Relaxed structures: WVSeTe3

Biaxial strain was applied to WVSeTe3 in the (0001) plane. Positive strain is tensile. The atoms and the rest of the lattice relaxed, so that the only stress is the imposed one.

WVSeTe3 (P3m1), -1.2% biaxial strain in the (0001) plane, spin-polarized, relaxed in rev-vdW-DF2 (VASP):
{"group": "P3m1", "cell": {"a": 3.445, "c": 13.766}, "sites": [["Se", "1a", 0, 0, 0.8786], ["Te", "1a", 0, 0, 0.6248], ["Te", "1c", "2/3", "1/3", 0.1151], ["Te", "1c", "2/3", "1/3", 0.3754], ["V", "1a", 0, 0, 0.2451], ["W", "1c", "2/3", "1/3", 0.761]]}

WVSeTe3 (P3m1), +1.2% biaxial strain in the (0001) plane, spin-polarized, relaxed in rev-vdW-DF2 (VASP):
{"group": "P3m1", "cell": {"a": 3.528, "c": 13.588}, "sites": [["Se", "1a", 0, 0, 0.8779], ["Te", "1a", 0, 0, 0.6255], ["Te", "1c", "2/3", "1/3", 0.1156], ["Te", "1c", "2/3", "1/3", 0.3749], ["V", "1a", 0, 0, 0.2451], ["W", "1c", "2/3", "1/3", 0.7611]]}

WVSeTe3 (P3m1), +2.4% biaxial strain in the (0001) plane, spin-polarized, relaxed in rev-vdW-DF2 (VASP):
{"group": "P3m1", "cell": {"a": 3.57, "c": 13.507}, "sites": [["Se", "1a", 0, 0, 0.8774], ["Te", "1a", 0, 0, 0.6258], ["Te", "1c", "2/3", "1/3", 0.1159], ["Te", "1c", "2/3", "1/3", 0.3747], ["V", "1a", 0, 0, 0.2451], ["W", "1c", "2/3", "1/3", 0.7611]]}

WVSeTe3 (P3m1), +2.4% biaxial strain in the (0001) plane, other dimensions held, spin-polarized, relaxed in rev-vdW-DF2 (VASP):
{"group": "P3m1", "cell": {"a": 3.57, "c": 13.674}, "sites": [["Se", "1a", 0, 0, 0.8762], ["Te", "1a", 0, 0, 0.6274], ["Te", "1c", "2/3", "1/3", 0.1171], ["Te", "1c", "2/3", "1/3", 0.3733], ["V", "1a", 0, 0, 0.245], ["W", "1c", "2/3", "1/3", 0.7611]]}
